Relaxed structures: ZrTe2S6

In ZrTe2S6, one Te atom in 6 was replaced by Ga or Bi. All runs used one cell of 27 atoms, in which the atoms and the lattice relaxed.

ZrTe2S6 (C2/m), relaxed in rev-vdW-DF2 (VASP):
{"group": "C2/m", "cell": {"a": 12.001, "b": 3.748, "c": 10.632, "beta": 113.62}, "sites": [["S", "4i", 0.0074, 0, 0.7608], ["S", "4i", 0.1607, 0.5, 0.5828], ["S", "4i", 0.1628, 0.5, 0.0811], ["Te", "4i", 0.1663, 0.5, 0.3309], ["Zr", "2a", 0, 0, 0]]}

Ga substituting for Te in ZrTe2S6 (C2/m), 1 in 6, relaxed in r2SCAN+D3(BJ) (VASP):
27
Lattice="5.9946 -5.5355 0.2096 5.9946 5.5355 0.2096 -4.6275 0 9.4464" pbc="T T T"
Zr 6.01 -1.845 0.213
S 7.567 3.69 0.944
S 7.55 -3.707 1.075
S 7.55 0.017 1.075
S 4.803 -1.845 2.484
S 4.814 1.911 2.49
S 4.814 5.47 2.49
Te 0.507 1.889 3.274
Te 6.377 3.69 3.424
Te 6.501 -0.044 3.484
S 2.165 -3.792 4.123
S 2.165 0.102 4.123
S 2.061 3.69 4.172
S 5.209 3.69 5.644
S 5.355 -3.554 5.87
S 5.355 -0.136 5.87
Te 0.943 0.089 6.44
Te 6.938 1.757 6.649
Ga 0.87 3.69 6.575
S 2.466 1.928 7.273
S 2.466 5.453 7.273
S 2.559 -1.845 7.382
S -0.211 -3.691 8.78
S -0.211 0 8.78
S 5.77 -1.845 8.944
Zr 1.334 1.883 9.635
Zr 7.328 -0.038 9.845

Ga substituting for Te in ZrTe2S6 (C2/m), 1 in 6, relaxed in rev-vdW-DF2 (VASP):
27
Lattice="5.9524 -5.5508 0.2262 5.9524 5.5508 0.2262 -4.5688 0 9.4459" pbc="T T T"
S 7.524 3.701 0.995
S 7.528 -3.732 1.065
S 7.528 0.031 1.065
S 4.755 -1.85 2.496
S 4.75 1.881 2.506
S 10.702 -0.031 2.733
Te 0.492 1.884 3.269
Te 6.383 3.701 3.444
Te 6.445 -0.034 3.495
S 2.182 -3.745 4.102
S 2.182 0.044 4.102
S 2.096 3.701 4.205
S 5.164 3.701 5.729
S 5.291 -3.569 5.888
S 5.291 -0.132 5.888
Te 0.935 0.07 6.465
Ga 0.922 3.701 6.533
Te 6.887 1.78 6.691
S 2.502 1.942 7.308
S 2.502 5.459 7.308
S 2.604 -1.85 7.39
S -0.209 -3.682 8.82
S -0.209 -0.018 8.82
S 5.737 -1.85 8.976
Zr 1.33 1.887 9.644
Zr 1.445 -1.85 9.666
Zr 7.282 -0.036 9.871

Bi substituting for Te in ZrTe2S6 (C2/m), 1 in 6, relaxed in r2SCAN+D3(BJ) (VASP):
27
Lattice="5.9933 -5.6029 0.1976 5.9933 5.6029 0.1976 -4.6538 0 9.6136" pbc="T T T"
S 7.555 -3.748 1.096
S 7.555 0.012 1.096
S 7.558 3.735 1.098
S 4.824 -1.868 2.474
S 4.817 1.835 2.495
S 10.81 0.033 2.693
Te 0.462 1.866 3.254
Te 6.435 3.735 3.431
Te 6.455 0.002 3.452
S 2.098 -3.724 4.122
S 2.098 -0.011 4.122
S 2.129 3.735 4.058
S -0.807 1.714 5.597
S 5.186 0.153 5.795
S 5.228 3.735 5.879
Te 0.865 -0.004 6.567
Bi 6.864 -1.868 6.768
Te 6.858 1.871 6.765
S -3.449 0.078 7.375
S 2.544 -1.868 7.536
S 2.544 1.789 7.572
S -0.215 -3.718 8.915
S -0.215 -0.017 8.915
S -0.252 3.735 9.076
Zr 1.401 -1.868 9.804
Zr 1.332 1.879 9.792
Zr 7.325 -0.011 9.99

Bi substituting for Te in ZrTe2S6 (C2/m), 1 in 6, relaxed in rev-vdW-DF2 (VASP):
27
Lattice="5.9399 -5.6137 0.199 5.9399 5.6137 0.199 -4.6119 0 9.6653" pbc="T T T"
S 7.512 -3.755 1.082
S 7.512 0.012 1.082
S 7.514 3.742 1.082
S 4.746 -1.871 2.48
S 4.737 1.854 2.493
S 10.677 0.017 2.692
Te 0.452 1.874 3.275
Te 6.36 3.742 3.449
Te 6.392 -0.003 3.474
S 2.143 3.742 4.086
S 2.115 -3.736 4.181
S 2.115 -0.006 4.181
S 5.106 -3.869 5.813
S 5.106 0.127 5.813
S 5.14 3.742 5.878
Te 0.868 -0.002 6.6
Bi 0.868 3.742 6.611
Te 6.808 1.873 6.798
S -3.378 0.086 7.423
S 2.548 -1.871 7.576
S 2.562 1.785 7.622
S -0.234 -3.727 8.993
S -0.234 -0.016 8.993
S -0.27 3.742 9.125
Zr 1.324 1.878 9.844
Zr 1.387 -1.871 9.862
Zr 7.264 -0.007 10.043
